Relaxed structures: Au3Cu3Sn2

The amount of Ag in Au3Cu3Sn2 was varied, by putting it in place of one Au atom (site 2 of 2) in cells of 32 and 16 atoms. In each cell the atoms and the lattice relaxed.

Au3Cu3Sn2 (Amm2), relaxed in PBEsol (VASP):
{"group": "Amm2", "cell": {"a": 4.339, "b": 6.051, "c": 10.083}, "sites": [["Au", "2b", 0.5, 0, 0.1759], ["Au", "4d", 0, 0.2457, 0.0684], ["Cu", "2a", 0, 0, 0.8447], ["Cu", "4e", 0.5, 0.2104, 0.9138], ["Sn", "2a", 0, 0, 0.3404], ["Sn", "2b", 0.5, 0, 0.6745]]}

Au3Cu3Sn2 (Amm2), relaxed in r2SCAN (GPAW):
{"group": "Amm2", "cell": {"a": 4.321, "b": 6.174, "c": 10.283}, "sites": [["Au", "2b", 0.5, 0, 0.181], ["Au", "4d", 0, 0.2456, 0.0662], ["Cu", "2a", 0, 0, 0.8457], ["Cu", "4e", 0.5, 0.2056, 0.9113], ["Sn", "2a", 0, 0, 0.3432], ["Sn", "2b", 0.5, 0, 0.6751]]}

Ag substituting for Au (site 2 of 2) in Au3Cu3Sn2 (Amm2), 8.33% Ag, relaxed in PBEsol (VASP):
{"group": "Cmm2", "cell": {"a": 8.723, "b": 11.981, "c": 10.11}, "sites": [["Ag", "2b", 0, 0.5, 0.8377], ["Au", "2a", 0, 0, 0.8183], ["Au", "4e", 0, 0.2507, 0.3243], ["Au", "8f", 0.2483, 0.1233, 0.9303], ["Au", "8f", 0.2487, 0.1267, 0.4317], ["Cu", "4c", 0.25, 0.25, 0.655], ["Cu", "4d", 0.2494, 0.5, 0.1533], ["Cu", "4e", 0, 0.1059, 0.0857], ["Cu", "4e", 0, 0.1394, 0.5878], ["Cu", "4e", 0, 0.3529, 0.5838], ["Cu", "4e", 0, 0.3925, 0.0867], ["Sn", "2a", 0, 0, 0.3244], ["Sn", "2b", 0, 0.5, 0.3248], ["Sn", "4c", 0.25, 0.25, 0.1603], ["Sn", "4d", 0.2429, 0.5, 0.6616], ["Sn", "4e", 0, 0.2506, 0.8247]]}

Ag substituting for Au (site 2 of 2) in Au3Cu3Sn2 (Amm2), 16.7% Ag, relaxed in PBEsol (VASP):
16
Lattice="-6.0484 0 0 -3.0242 5.0241 4.3432 3.0242 5.0241 -4.3432" pbc="T T T"
Cu -4.339 4.176 -2.172
Cu -1.71 4.176 -2.172
Ag -3.024 6.622 -2.172
Sn 0 6.717 -2.172
Sn -3.024 8.448 -0.083
Au -4.57 0.705 -0.045
Au -1.478 0.705 -0.045
Cu -3.024 3.472 0.001
Au -4.503 5.729 0.045
Au -1.546 5.729 0.045
Cu 0 8.496 -0.001
Sn -6.048 3.424 0.083
Cu -4.293 4.116 2.172
Cu -1.756 4.116 2.172
Sn -6.048 6.823 2.172
Au -3.024 6.933 2.172

Ag substituting for Au (site 2 of 2) in Au3Cu3Sn2 (Amm2), 16.7% Ag, relaxed in r2SCAN (GPAW):
16
Lattice="-6.1462 0 0 -3.0731 5.2077 4.2896 3.0731 5.2077 -4.2896" pbc="T T T"
Cu -4.386 4.39 -2.145
Cu -1.76 4.39 -2.145
Ag -3.073 6.829 -2.145
Sn 0 6.875 -2.145
Au -4.66 0.702 -0.139
Au -1.487 0.702 -0.139
Sn -3.073 8.813 -0.127
Cu -3.073 3.641 -0.015
Cu -6.146 8.849 0.015
Sn -6.146 3.606 0.127
Au -4.56 5.909 0.139
Au -1.587 5.909 0.139
Cu -4.346 4.081 2.145
Cu -1.801 4.081 2.145
Sn -6.146 7.168 2.145
Au -3.073 7.379 2.145
